Relaxed structures from a DFT study of interstitial N in BAs (F-43m)

They can include metastable forms and reference structures, such as a clean host or a free molecule. Learned potentials proposed many of the starting structures, and made any amorphous part.

A periodic cell (As27B27N, charge -3), relaxed in r2SCAN:
55
Lattice="-7.1767 0 7.1767 0 7.1767 7.1767 -7.1767 7.1767 0" pbc="T T T"
B -4.779 4.778 0.049
B -2.371 2.375 0.073
B -2.341 0.11 2.372
B -0.129 2.336 2.36
B -4.79 2.406 2.415
B -7.185 4.792 2.418
B -2.407 4.79 2.414
B -4.79 7.185 2.414
As -3.598 3.6 3.615
As -5.998 6.003 3.609
As -8.375 8.37 3.609
B -4.763 0.045 4.776
B -7.196 2.422 4.797
B -4.802 4.802 4.812
B -0.05 4.758 4.774
B -7.172 7.202 4.838
B -2.42 7.194 4.796
B -9.577 9.575 4.807
As -5.998 3.603 6.011
As -8.345 5.939 5.965
As -3.604 5.999 6.01
As -10.765 8.373 6.005
As -5.92 8.389 5.959
As -8.378 10.766 6.007
B -9.535 7.154 7.175
B -4.813 7.172 7.242
B -7.155 9.542 7.179
B -11.959 9.575 7.191
B -9.58 11.958 7.193
B -7.162 4.813 7.25
As -8.39 3.59 8.376
As -10.772 5.997 8.385
As -8.348 8.347 8.359
As -13.177 8.367 8.367
As -3.589 8.387 8.38
As -10.748 10.748 8.377
As -5.997 10.773 8.39
As -8.368 13.173 8.368
As -5.904 5.901 8.473
B -9.512 9.512 9.522
B -7.152 7.152 9.578
B -11.803 11.785 9.857
As -13.425 10.676 10.68
As -10.686 13.404 10.693
As -8.389 5.997 10.782
As -10.766 8.388 10.75
As -5.997 8.389 10.782
As -8.392 10.769 10.754
N -11.214 11.182 11.118
B -11.775 9.941 11.732
B -9.975 11.752 11.716
As -13.116 13.109 13.105
As -8.38 8.38 13.167
As -10.717 10.729 13.357
B -14.323 14.322 14.318

A periodic cell (As27B27N, charge -1), relaxed in r2SCAN:
55
Lattice="-7.1767 0 7.1767 0 7.1767 7.1767 -7.1767 7.1767 0" pbc="T T T"
N -6.961 7.422 1.206
B -4.769 2.407 2.372
As -5.974 6.038 3.508
As -8.315 8.38 3.507
As -3.573 3.602 3.567
B -4.802 4.819 4.737
B -9.532 9.552 4.737
B -4.781 0.012 4.785
B -7.167 2.393 4.784
B -9.546 4.807 4.786
B -7.15 7.204 4.752
As -5.969 3.609 5.954
As -8.341 6.012 5.953
As -3.598 5.976 5.957
As -10.742 8.386 5.954
As -5.963 8.39 5.963
As -8.376 10.758 5.958
B -4.758 2.418 7.143
B -2.492 4.686 7.149
B -0.192 6.985 7.137
B -9.522 2.398 7.182
B -11.95 4.828 7.181
B -7.154 4.81 7.164
B -9.543 7.199 7.163
B -4.77 7.191 7.167
B -7.162 9.583 7.166
As -8.523 13.004 8.335
As -8.32 3.608 8.371
As -10.742 6.029 8.37
As -5.962 5.998 8.367
As -8.356 8.392 8.366
As -3.565 8.379 8.355
As -10.787 10.745 8.387
As -5.972 10.787 8.354
As -12.892 8.639 8.622
B -2.38 7.164 9.538
B -7.189 11.971 9.536
B -9.547 4.803 9.557
B -7.163 7.191 9.569
B -9.538 9.584 9.589
B -11.946 11.993 9.592
B -11.818 7.248 9.652
B -14.276 9.717 9.656
As -8.357 5.995 10.767
As -10.674 8.398 10.839
As -5.963 8.389 10.753
As -8.343 10.783 10.764
As -13.129 10.858 10.844
As -10.747 13.188 10.766
B -9.537 7.186 11.987
B -11.921 9.607 11.994
B -14.341 11.998 11.993
As -8.36 8.365 13.142
As -13.156 13.177 13.147
As -10.727 10.798 13.185

A periodic cell (As27B27N, charge +1), relaxed in r2SCAN:
55
Lattice="-7.1767 0 7.1767 0 7.1767 7.1767 -7.1767 7.1767 0" pbc="T T T"
B -2.301 2.297 0.123
B -4.888 4.865 0.145
B -4.788 2.384 2.405
B -7.181 4.808 2.393
B -2.389 4.786 2.403
B -9.538 7.176 2.384
B -4.809 7.181 2.392
B -7.179 9.541 2.379
As -3.587 3.585 3.587
As -5.985 5.984 3.589
As -8.367 8.37 3.585
B -2.389 2.387 4.775
B -4.785 4.785 4.775
B -7.176 7.178 4.769
As -5.988 3.58 5.95
As -8.45 5.903 5.936
As -3.581 5.985 5.954
As -10.77 8.362 5.951
As -5.904 8.447 5.954
As -8.363 10.767 5.952
B -4.79 2.384 7.143
B -7.204 4.761 7.133
B -2.383 4.787 7.145
B -9.59 7.146 7.137
B -4.765 7.195 7.141
B -7.156 9.582 7.144
As -6 5.992 8.293
As -8.357 8.344 8.294
As -13.157 8.368 8.346
As -10.762 10.76 8.32
As -8.368 13.156 8.346
As -8.333 3.59 8.418
As -10.765 6.021 8.425
As -3.589 8.323 8.424
As -6.037 10.757 8.435
B -4.809 4.81 9.466
B -7.174 7.171 9.523
B -9.535 9.534 9.467
As -10.727 8.334 10.67
As -8.333 10.725 10.663
As -13.201 10.801 10.654
As -10.792 13.201 10.655
As -8.357 5.99 10.751
As -5.992 8.354 10.753
B -11.746 9.801 11.643
B -9.742 11.785 11.664
B -7.163 4.772 11.932
B -9.573 7.184 11.934
B -4.772 7.159 11.932
B -7.186 9.571 11.932
N -10.789 10.83 12.01
As -8.376 8.373 13.125
As -13.144 13.142 13.126
As -10.807 10.727 13.78
B -7.171 7.17 14.328

A periodic cell (As27B27N, charge -2, atomic moments summing to 0.6 μB), relaxed in r2SCAN:
55
Lattice="-7.1767 0 7.1767 0 7.1767 7.1767 -7.1767 7.1767 0" pbc="T T T"
B -4.777 4.777 0.047
B -2.363 2.367 0.08
B -2.332 0.101 2.367
B -0.109 2.328 2.365
B -4.791 2.403 2.415
B -7.182 4.79 2.411
B -2.404 4.791 2.415
B -4.789 7.183 2.412
As -3.598 3.598 3.611
As -5.991 5.992 3.602
As -8.38 8.376 3.6
B -4.761 0.046 4.781
B -7.193 2.415 4.796
B -4.798 4.798 4.813
B -0.048 4.759 4.783
B -7.182 7.184 4.807
B -2.415 7.192 4.795
B -9.578 9.576 4.809
As -5.996 3.599 6.005
As -8.355 5.974 6.002
As -3.6 5.997 6.005
As -10.771 8.382 6.007
As -5.969 8.367 5.992
As -8.385 10.77 6.007
B -7.171 4.799 7.235
B -9.552 7.173 7.187
B -4.803 7.173 7.231
B -11.962 9.58 7.196
B -7.172 9.553 7.186
B -9.58 11.961 7.194
As -8.384 3.588 8.388
As -10.771 5.996 8.389
As -13.171 8.364 8.367
As -8.351 8.352 8.374
As -3.588 8.383 8.386
As -10.75 10.753 8.376
As -5.996 10.771 8.389
As -8.363 13.169 8.366
As -5.914 5.912 8.462
B -9.52 9.521 9.529
B -7.154 7.153 9.578
B -11.804 11.797 9.849
As -13.416 10.682 10.69
As -8.383 10.763 10.75
As -10.689 13.408 10.691
As -8.386 5.993 10.781
As -10.763 8.382 10.751
As -5.994 8.386 10.781
N -11.214 11.2 11.118
B -11.774 9.942 11.708
B -9.958 11.758 11.7
As -13.112 13.11 13.102
As -8.374 8.373 13.165
As -10.715 10.714 13.356
B -14.319 14.319 14.32

A periodic cell (As27B27N, atomic moments summing to 0.6 μB), relaxed in r2SCAN:
55
Lattice="-7.1767 0 7.1767 0 7.1767 7.1767 -7.1767 7.1767 0" pbc="T T T"
B -2.311 2.307 0.156
B -4.871 4.861 0.156
B -4.787 2.387 2.411
B -7.186 4.805 2.402
B -9.544 7.164 2.402
As -3.585 3.59 3.588
As -5.983 5.989 3.582
As -8.362 8.367 3.583
B -2.386 2.387 4.774
B -4.788 4.789 4.775
B -7.193 7.158 4.777
As -5.992 3.582 5.949
As -8.461 5.89 5.908
As -3.583 5.993 5.948
As -10.769 8.36 5.948
As -5.895 8.456 5.925
As -8.358 10.768 5.947
B -4.787 2.388 7.142
B -7.209 4.771 7.132
B -2.38 4.793 7.138
B -9.581 7.142 7.132
B -4.765 7.205 7.143
B -7.146 9.585 7.143
As -6.003 6.004 8.278
As -8.348 8.346 8.277
As -13.157 8.372 8.343
As -10.758 10.769 8.312
As -8.34 3.589 8.402
As -10.764 6.01 8.402
As -3.569 8.31 8.439
As -6.041 10.781 8.439
As -8.369 13.158 8.352
B -4.811 4.827 9.457
B -7.175 7.176 9.524
B -9.524 9.539 9.457
B -9.563 4.788 9.577
B -11.973 7.183 9.559
B -14.348 9.556 9.558
As -8.359 5.994 10.748
As -10.718 8.347 10.653
As -8.345 10.738 10.662
As -13.182 10.81 10.651
As -10.787 13.183 10.663
As -5.994 8.357 10.753
B -11.706 9.827 11.624
B -9.715 11.81 11.707
B -7.157 4.779 11.931
B -9.573 7.195 11.934
B -7.195 9.577 11.932
B -11.95 14.332 11.932
N -10.721 10.816 12.063
As -8.389 8.391 13.139
As -13.138 13.138 13.138
As -10.998 10.529 13.793
B -7.177 7.174 14.327

A periodic cell (As27B27N, charge +1), relaxed in r2SCAN:
55
Lattice="-7.1767 0 7.1767 0 7.1767 7.1767 -7.1767 7.1767 0" pbc="T T T"
N -7.19 7.187 0.854
B -2.404 4.769 2.365
B -2.431 0.03 2.455
B -0.028 2.428 2.454
B -7.148 4.747 2.453
B -4.746 7.143 2.454
As -3.588 3.587 3.58
As -5.966 5.964 3.632
As -8.387 8.386 3.631
B -2.41 2.41 4.814
B -4.766 4.764 4.814
B -7.176 7.176 4.802
As -5.996 3.57 5.974
As -8.377 5.976 5.978
As -3.573 5.994 5.974
As -10.781 8.358 5.974
As -5.976 8.376 5.977
As -8.357 10.781 5.974
B -7.179 4.775 7.171
B -2.349 4.828 7.177
B -9.577 7.173 7.172
B -4.776 7.179 7.172
B -12.005 9.523 7.178
B -7.173 9.577 7.171
As -5.977 5.976 8.347
As -8.376 8.376 8.347
As -8.366 3.57 8.354
As -10.78 5.984 8.355
As -3.572 8.367 8.354
As -10.766 10.764 8.358
As -5.986 10.781 8.354
As -13.112 8.41 8.619
As -8.419 13.116 8.618
B -7.177 7.176 9.533
B -4.771 9.581 9.541
B -4.785 4.785 9.553
B -9.568 9.568 9.552
As -8.378 5.973 10.705
As -5.975 8.379 10.706
As -10.761 8.381 10.751
As -13.148 10.771 10.753
As -8.383 10.76 10.752
As -10.771 13.148 10.753
B -7.19 4.764 11.89
B -9.594 7.159 11.884
B -4.761 7.192 11.886
B -7.164 9.59 11.887
B -11.96 9.57 11.96
B -9.57 11.96 11.96
As -8.448 8.438 12.966
As -13.085 13.094 12.973
As -10.765 10.764 13.152
B -7.179 7.18 13.829
B -9.55 9.549 14.331
B -11.979 11.979 14.332

A periodic cell (As27B27N, charge +1), relaxed in r2SCAN:
55
Lattice="-7.1767 0 7.1767 0 7.1767 7.1767 -7.1767 7.1767 0" pbc="T T T"
B -2.367 4.772 2.408
As -6.001 6.004 3.545
As -3.596 3.596 3.578
As -8.378 8.361 3.561
B -4.753 0.047 4.765
B -2.372 2.412 4.758
B -9.564 4.788 4.783
B -4.826 4.786 4.753
B -0.023 4.837 4.84
B -7.182 7.181 4.77
B -2.449 7.164 4.77
B -4.788 9.572 4.794
As -5.997 3.589 5.967
As -8.367 5.984 5.968
As -3.651 5.979 5.957
As -10.72 8.391 5.96
As -6 8.381 5.968
As -8.391 10.779 5.989
B -4.744 2.424 7.134
B -11.881 4.739 7.196
B -2.509 4.738 7.15
B -7.182 4.783 7.172
B -0.523 7.121 7.166
B -9.55 7.181 7.175
B -4.818 7.182 7.173
B -7.185 9.581 7.173
B -2.432 9.58 7.198
N -13.533 6.975 7.459
As -5.995 10.788 8.35
As -8.367 3.579 8.358
As -10.719 5.977 8.38
As -6 5.983 8.369
As -12.903 8.447 8.44
As -8.371 8.381 8.369
As -3.639 8.384 8.369
As -10.797 10.757 8.382
As -8.616 13.052 8.423
B -14.347 9.538 9.535
B -7.203 11.989 9.53
B -4.809 4.793 9.575
B -11.878 7.169 9.621
B -7.185 7.183 9.575
B -2.477 7.197 9.596
B -9.566 9.574 9.57
B -4.812 9.593 9.57
As -8.369 10.776 10.75
As -8.377 5.998 10.774
As -10.748 8.39 10.78
As -5.993 8.381 10.758
As -13.161 10.771 10.776
As -10.788 13.155 10.774
B -7.188 9.566 11.96
As -8.495 8.419 13.079
As -10.748 10.756 13.143
As -12.947 13.113 13.12

A periodic cell (As27B27N, charge -1), relaxed in r2SCAN:
55
Lattice="-7.1767 0 7.1767 0 7.1767 7.1767 -7.1767 7.1767 0" pbc="T T T"
As -6.308 8.044 1.869
B -4.775 2.401 2.387
B -7.178 4.826 2.38
B -9.528 7.175 2.379
B -4.703 7.134 2.597
B -7.22 9.65 2.592
As -3.584 3.594 3.595
As -5.96 5.932 3.67
As -8.42 8.393 3.667
B -9.565 4.79 4.779
B -4.773 4.782 4.814
B -7.179 7.174 4.834
B -2.373 7.169 4.835
B -9.57 9.581 4.811
B -4.772 9.584 4.837
B -7.187 11.981 4.835
As -5.992 3.624 5.92
As -10.731 8.364 5.917
As -8.385 5.972 6.006
As -3.584 5.96 6.009
As -5.98 8.376 6.011
As -8.394 10.771 6.009
B -6.877 0.297 6.921
B -4.903 2.274 6.995
B -9.54 2.391 7.192
B -11.964 4.813 7.192
B -7.164 4.769 7.188
B -9.589 7.192 7.188
B -4.775 7.174 7.197
B -7.182 9.58 7.198
B -9.647 11.886 7.229
N -13.06 8.449 7.342
As -10.884 10.647 8.342
As -8.354 13.175 8.281
As -8.338 3.567 8.404
As -10.789 6.018 8.405
As -5.979 5.972 8.379
As -8.384 8.375 8.379
As -3.569 8.373 8.375
As -5.981 10.784 8.376
B -9.565 4.792 9.578
B -7.179 7.176 9.575
B -9.598 9.563 9.574
B -11.97 11.935 9.574
As -8.386 10.799 10.707
As -10.732 13.146 10.707
As -8.371 5.984 10.782
As -10.72 8.38 10.843
As -5.975 8.38 10.751
As -13.152 10.812 10.84
B -7.201 9.624 11.9
B -11.908 14.33 11.899
As -8.372 8.418 13.105
As -13.113 13.155 13.103
As -10.745 10.786 13.186

A periodic cell (As64B64N, charge -1), relaxed in r2SCAN:
129
Lattice="-9.5689 0 9.5689 0 9.5689 9.5689 -9.5689 9.5689 0" pbc="T T T"
B -2.367 2.372 0.009
B -4.78 4.787 0.011
B -7.196 7.2 0.008
N -9.341 9.828 1.166
B -2.382 4.775 2.393
B -4.792 7.184 2.393
As -8.384 8.406 3.533
As -10.728 10.753 3.534
As -3.584 3.574 3.583
As -5.993 5.983 3.583
B -4.793 4.775 4.773
B -11.96 7.175 4.787
B -7.204 7.193 4.757
B -2.401 7.168 4.784
B -9.562 9.574 4.767
B -4.752 9.568 4.834
B -11.944 11.933 4.759
B -7.153 11.985 4.831
B -9.57 14.388 4.836
As -5.987 3.58 5.978
As -8.377 5.983 5.97
As -3.602 5.966 5.975
As -10.757 8.379 5.97
As -5.996 8.365 5.973
As -13.153 10.758 5.97
As -8.372 10.765 5.979
As -10.771 13.141 5.974
B -11.957 4.781 7.189
B -7.192 4.775 7.173
B -14.355 7.18 7.188
B -9.569 7.179 7.173
B -4.814 7.16 7.164
B -0.016 7.152 7.167
B -11.958 9.568 7.173
B -7.179 9.567 7.177
B -2.418 9.553 7.166
B -14.359 11.944 7.172
B -9.569 11.957 7.178
B -4.77 11.961 7.204
B -11.976 14.324 7.165
B -7.176 14.367 7.204
As -8.38 3.576 8.379
As -10.759 5.982 8.376
As -5.995 5.962 8.373
As -3.62 8.339 8.361
As -13.154 8.377 8.377
As -8.373 8.37 8.375
As -15.558 10.756 8.377
As -10.767 10.764 8.376
As -5.982 10.759 8.378
As -13.173 13.142 8.373
As -8.378 13.154 8.38
As -10.797 15.518 8.362
B -2.521 7.048 9.546
B -0.216 9.363 9.507
B -7.139 2.426 9.567
B -9.564 4.786 9.573
B -11.959 7.176 9.573
B -7.18 7.169 9.573
B -14.351 9.572 9.574
B -9.571 9.565 9.572
B -4.79 9.556 9.566
B -11.967 11.957 9.573
B -7.179 11.957 9.573
B -14.381 14.324 9.577
B -9.582 14.348 9.566
As -10.934 17.773 10.709
As -10.729 3.58 10.779
As -13.152 5.983 10.776
As -8.371 5.978 10.776
As -15.555 8.403 10.778
As -10.766 8.371 10.774
As -5.983 8.365 10.768
As -3.582 10.745 10.758
As -13.159 10.765 10.776
As -8.376 10.761 10.771
As -15.539 13.166 10.785
As -10.771 13.154 10.769
As -5.982 13.154 10.768
As -13.217 15.487 10.771
As -8.39 15.553 10.758
As -17.691 11.016 11.041
B -2.398 9.529 11.928
B -9.608 16.739 11.925
B -9.57 7.174 11.97
B -11.964 9.567 11.971
B -7.179 9.562 11.966
B -4.781 11.949 11.953
B -14.335 11.969 11.991
B -9.575 11.957 11.966
B -11.97 14.344 11.971
B -16.737 14.371 11.99
B -7.187 14.355 11.953
B -14.361 16.735 11.969
B -16.61 9.633 12.068
B -19.069 12.098 12.075
As -10.765 5.977 13.169
As -13.161 8.371 13.169
As -8.376 8.37 13.168
As -10.767 10.761 13.168
As -5.979 10.759 13.158
As -13.145 13.158 13.181
As -8.377 13.156 13.158
As -10.766 15.548 13.155
As -15.547 15.561 13.181
As -13.158 17.937 13.156
As -15.469 10.784 13.253
As -17.921 13.242 13.258
B -9.576 9.561 14.363
B -11.959 11.953 14.376
B -7.183 11.953 14.352
B -14.348 14.358 14.373
B -9.579 14.352 14.353
B -16.752 16.747 14.375
B -14.354 19.125 14.353
As -10.778 8.36 15.551
As -13.152 10.752 15.576
As -8.378 10.758 15.555
As -15.533 13.172 15.592
As -10.757 13.154 15.56
As -17.952 15.555 15.577
As -13.152 15.553 15.564
As -15.552 17.948 15.561
B -9.582 11.944 16.751
B -16.762 19.123 16.753
As -10.8 10.731 17.906
As -17.978 17.908 17.909
As -13.14 13.154 17.97
As -15.55 15.565 17.969

A periodic cell (As64B64N, charge +1), relaxed in r2SCAN:
129
Lattice="-9.5689 0 9.5689 0 9.5689 9.5689 -9.5689 9.5689 0" pbc="T T T"
N -9.566 9.557 0.84
B -4.773 2.396 2.384
B -7.175 4.798 2.384
B -2.395 4.774 2.385
B -4.797 7.175 2.384
B -9.552 7.128 2.481
B -7.129 9.549 2.481
B -12.011 9.587 2.482
B -9.591 12.01 2.482
As -3.587 3.588 3.592
As -5.982 5.982 3.592
As -8.361 8.358 3.649
As -10.78 10.777 3.65
B -4.785 0.012 4.784
B -9.558 4.783 4.786
B -4.785 4.786 4.784
B -0.012 4.785 4.785
B -11.965 7.172 4.809
B -7.162 7.162 4.82
B -9.569 9.569 4.821
B -4.783 9.558 4.787
B -11.977 11.976 4.82
B -7.172 11.964 4.808
As -5.982 3.587 5.976
As -8.372 5.97 5.999
As -3.586 5.983 5.976
As -10.769 8.368 6.003
As -5.969 8.371 5.999
As -13.167 10.766 5.999
As -8.369 10.768 6.003
As -10.766 13.167 5.999
B -4.799 2.397 7.185
B -7.173 4.77 7.187
B -2.396 4.8 7.186
B -9.568 7.17 7.19
B -4.769 7.174 7.187
B -11.967 9.57 7.19
B -7.17 9.568 7.19
B -9.57 11.967 7.19
As -8.394 3.571 8.364
As -10.769 5.973 8.377
As -5.978 5.978 8.374
As -13.164 8.369 8.377
As -8.371 8.37 8.377
As -3.57 8.396 8.365
As -15.565 10.743 8.361
As -10.766 10.766 8.379
As -5.974 10.768 8.377
As -13.159 13.16 8.375
As -8.369 13.163 8.377
As -10.742 15.567 8.363
B -7.236 2.331 9.562
B -9.571 4.775 9.569
B -4.786 4.784 9.566
B -11.965 7.172 9.569
B -7.173 7.173 9.569
B -2.335 7.233 9.565
B -14.364 9.567 9.568
B -9.569 9.568 9.569
B -4.775 9.571 9.569
B -11.965 11.965 9.569
B -7.172 11.965 9.569
B -9.567 14.363 9.568
As -10.756 3.574 10.764
As -13.162 5.977 10.762
As -8.372 5.974 10.759
As -15.565 8.382 10.763
As -10.768 8.37 10.758
As -5.974 8.372 10.758
As -13.164 10.764 10.758
As -8.37 10.767 10.758
As -3.574 10.755 10.764
As -15.572 13.136 10.771
As -10.765 13.164 10.758
As -5.978 13.161 10.763
As -13.138 15.569 10.772
As -8.384 15.566 10.763
As -17.9 10.808 11.023
As -10.813 17.895 11.023
B -9.571 7.171 11.948
B -11.968 9.567 11.948
B -7.171 9.571 11.948
B -9.567 11.967 11.948
B -7.185 4.78 11.962
B -4.782 7.183 11.963
B -14.358 11.953 11.961
B -11.955 14.356 11.961
As -10.766 5.972 13.141
As -13.167 8.372 13.141
As -8.369 8.369 13.132
As -10.769 10.769 13.132
As -5.972 10.767 13.14
As -13.164 13.162 13.143
As -8.372 13.167 13.14
As -15.544 15.542 13.144
As -15.524 10.771 13.198
As -17.936 13.181 13.198
As -10.772 15.522 13.199
As -13.183 17.934 13.199
B -11.973 7.167 14.322
B -7.173 7.173 14.328
B -9.568 9.57 14.314
B -11.965 11.965 14.328
B -7.165 11.974 14.321
B -14.354 14.353 14.351
As -10.771 8.366 15.49
As -13.179 10.771 15.511
As -8.364 10.773 15.49
As -10.771 13.179 15.51
As -17.935 15.526 15.509
As -15.525 17.936 15.508
As -15.543 13.163 15.56
As -13.164 15.542 15.56
B -7.135 9.578 16.648
B -9.577 7.138 16.65
B -11.997 9.56 16.653
B -14.348 11.958 16.745
B -9.559 12.001 16.651
B -11.959 14.348 16.744
B -16.749 14.358 16.744
B -14.358 16.749 16.744
As -10.835 10.84 17.745
As -17.869 17.874 17.739
As -13.154 13.154 17.943
As -15.554 15.554 17.942
B -9.565 9.576 18.598
B -11.941 11.942 19.127
B -14.355 14.354 19.134
B -16.767 16.768 19.124

A periodic cell (As64B64N, atomic moments summing to 0.6 μB), relaxed in r2SCAN:
129
Lattice="-9.5689 0 9.5689 0 9.5689 9.5689 -9.5689 9.5689 0" pbc="T T T"
B -2.403 2.402 0.006
B -9.559 9.558 0.006
B -4.701 4.69 0.217
B -7.269 7.258 0.214
B -2.387 0.006 2.393
B -0.003 2.39 2.394
B -2.37 4.773 2.445
B -4.781 7.18 2.447
B -7.188 9.591 2.444
B -4.767 2.353 2.464
B -7.184 4.776 2.453
B -9.607 7.194 2.463
As -3.575 3.575 3.633
As -5.981 5.978 3.633
As -8.385 8.385 3.631
As -10.763 10.766 3.601
B -7.177 2.379 4.807
B -9.582 4.785 4.806
B -4.779 4.778 4.815
B -7.182 7.182 4.814
B -2.382 7.176 4.805
B -9.576 9.584 4.817
B -4.786 9.579 4.803
B -11.946 11.952 4.819
As -5.981 3.579 6
As -8.38 5.979 5.999
As -3.58 5.98 6.001
As -10.778 8.366 5.986
As -5.98 8.379 6
As -13.163 10.751 5.989
As -8.366 10.783 5.993
As -10.747 13.162 5.995
B -7.18 4.781 7.188
B -9.581 7.177 7.188
B -4.78 7.18 7.189
B -12.014 9.514 7.187
B -7.177 9.581 7.188
B -14.352 11.949 7.189
B -9.534 11.994 7.192
B -11.948 14.352 7.19
As -13.273 8.258 8.347
As -8.379 3.58 8.377
As -10.78 5.977 8.379
As -5.981 5.981 8.377
As -8.377 8.376 8.374
As -3.581 8.38 8.377
As -15.553 10.748 8.377
As -10.773 10.757 8.361
As -5.979 10.781 8.379
As -13.152 13.151 8.375
As -8.266 13.266 8.37
As -10.747 15.551 8.379
B -9.578 4.779 9.569
B -11.998 7.154 9.569
B -7.18 7.18 9.567
B -14.376 9.532 9.57
B -9.58 9.573 9.563
B -4.778 9.58 9.568
B -16.75 11.95 9.569
B -11.956 11.95 9.564
B -7.156 11.989 9.583
B -14.35 14.35 9.567
B -9.542 14.374 9.584
B -11.949 16.751 9.568
As -10.789 8.37 10.747
As -13.158 10.74 10.747
As -8.377 10.781 10.748
As -10.748 13.153 10.749
As -10.77 3.59 10.777
As -8.382 5.981 10.755
As -5.98 8.383 10.753
As -17.941 10.76 10.778
As -3.589 10.768 10.779
As -15.549 13.147 10.755
As -13.146 15.549 10.753
As -10.761 17.941 10.78
As -13.115 5.979 10.858
As -15.552 8.414 10.857
As -5.967 13.082 10.889
As -8.447 15.563 10.888
B -7.179 4.783 11.941
B -9.589 7.179 11.939
B -4.779 7.182 11.939
B -7.18 9.588 11.937
B -14.351 11.941 11.939
B -11.942 14.35 11.938
B -11.966 9.563 11.963
B -9.565 11.964 11.962
As -8.392 8.394 13.104
As -13.135 13.138 13.105
As -17.941 13.159 13.144
As -15.545 15.551 13.122
As -13.155 17.944 13.142
As -10.76 5.984 13.166
As -13.148 8.381 13.189
As -15.547 10.77 13.165
As -10.765 10.764 13.153
As -5.986 10.754 13.17
As -8.385 13.144 13.194
As -10.776 15.546 13.169
B -9.576 4.782 14.335
B -7.199 7.218 14.27
B -9.569 9.568 14.344
B -4.781 9.584 14.327
B -16.748 11.954 14.332
B -11.962 11.961 14.345
B -14.312 14.329 14.272
B -11.947 16.749 14.326
As -15.509 13.125 15.455
As -13.115 15.533 15.458
As -17.97 15.591 15.455
As -15.565 17.981 15.459
As -10.752 8.377 15.561
As -8.379 10.75 15.562
As -13.153 10.777 15.56
As -10.778 13.15 15.561
B -16.486 14.61 16.436
B -14.495 16.601 16.514
B -14.361 11.98 16.746
B -11.979 14.366 16.742
B -19.118 16.737 16.745
B -16.732 19.118 16.742
B -11.955 9.575 16.75
B -9.576 11.954 16.751
N -15.494 15.591 16.897
As -10.766 10.764 17.956
As -13.181 13.183 17.956
As -17.917 17.918 17.956
As -15.749 15.348 18.633

A periodic cell (As64B64N, charge -1), relaxed in r2SCAN:
129
Lattice="-9.5689 0 9.5689 0 9.5689 9.5689 -9.5689 9.5689 0" pbc="T T T"
As -8.673 10.462 1.869
B -4.772 2.393 2.384
B -7.176 4.797 2.385
B -2.376 4.774 2.397
B -9.57 7.209 2.38
B -4.796 7.194 2.397
B -11.931 9.568 2.381
B -7.093 9.511 2.609
B -9.625 12.045 2.602
As -3.584 3.585 3.596
As -5.983 5.985 3.596
As -8.36 8.307 3.681
As -10.829 10.779 3.68
B -4.78 4.79 4.778
B -7.171 7.142 4.84
B -11.959 7.178 4.779
B -2.395 7.175 4.79
B -9.575 9.563 4.827
B -4.757 9.565 4.843
B -11.995 11.967 4.839
B -7.169 11.969 4.834
B -9.572 14.38 4.841
As -5.977 3.591 5.962
As -8.378 5.972 5.985
As -3.59 5.978 5.991
As -10.774 8.362 6.003
As -5.974 8.359 6.013
As -13.163 10.758 5.983
As -8.375 10.762 6.013
As -10.777 13.162 6.012
B -4.764 2.39 7.14
B -7.178 4.803 7.143
B -9.572 7.166 7.192
B -4.78 7.169 7.203
B -0.007 7.178 7.18
B -11.972 9.566 7.191
B -7.174 9.564 7.199
B -2.388 9.562 7.184
B -9.574 11.964 7.199
B -4.772 11.962 7.203
B -11.969 14.357 7.202
B -7.176 14.366 7.203
As -8.381 3.633 8.284
As -15.502 10.757 8.281
As -10.769 5.967 8.386
As -5.991 5.961 8.377
As -13.17 8.369 8.386
As -8.374 8.364 8.386
As -3.58 8.358 8.391
As -10.774 10.762 8.386
As -5.975 10.761 8.39
As -13.176 13.145 8.376
As -8.376 13.162 8.39
As -10.778 15.557 8.391
B -9.267 0.295 9.289
B -7.291 2.275 9.356
B -11.933 2.385 9.574
B -14.346 4.792 9.577
B -9.556 4.765 9.566
B -16.753 7.204 9.574
B -11.968 7.171 9.575
B -7.178 7.164 9.577
B -14.373 9.583 9.565
B -9.574 9.564 9.578
B -4.776 9.564 9.578
B -11.974 11.959 9.577
B -7.175 11.963 9.578
B -14.427 14.278 9.586
B -9.575 14.363 9.578
B -11.993 16.715 9.6
N -17.839 10.836 9.724
As -15.672 13.032 10.739
As -10.723 17.984 10.69
As -10.727 3.56 10.791
As -13.156 5.981 10.783
As -8.375 5.963 10.768
As -15.579 8.412 10.79
As -10.771 8.366 10.771
As -5.978 8.363 10.767
As -13.174 10.762 10.769
As -8.374 10.763 10.768
As -3.57 10.758 10.764
As -10.774 13.159 10.767
As -5.975 13.162 10.769
As -13.202 15.503 10.755
As -8.378 15.567 10.765
B -9.572 7.166 11.962
B -11.972 9.566 11.962
B -7.176 9.563 11.958
B -14.389 11.941 11.964
B -9.575 11.962 11.959
B -16.765 14.319 11.963
B -11.979 14.35 11.961
B -14.356 16.728 11.96
As -5.971 10.763 13.143
As -13.182 13.15 13.145
As -8.374 13.165 13.144
As -15.555 15.524 13.144
As -10.767 15.569 13.129
As -13.137 17.938 13.13
As -10.763 5.976 13.173
As -13.161 8.375 13.172
As -8.374 8.364 13.152
As -15.501 10.762 13.246
As -10.773 10.762 13.152
As -17.943 13.204 13.243
B -9.572 9.567 14.344
B -4.766 9.56 14.325
B -11.98 11.96 14.341
B -7.173 11.965 14.331
B -9.578 14.373 14.324
B -16.747 16.727 14.34
B -14.359 14.348 14.359
As -10.765 8.372 15.549
As -8.369 10.768 15.522
As -10.781 13.18 15.499
As -13.157 15.549 15.545
As -15.526 17.925 15.501
As -13.143 10.76 15.577
As -15.541 13.164 15.584
As -17.945 15.56 15.575
B -7.131 9.546 16.672
B -9.592 12.008 16.67
B -11.961 14.354 16.74
B -14.353 16.747 16.74
As -10.772 10.805 17.868
As -17.903 17.927 17.866
As -13.14 13.161 17.959
As -15.545 15.566 17.959
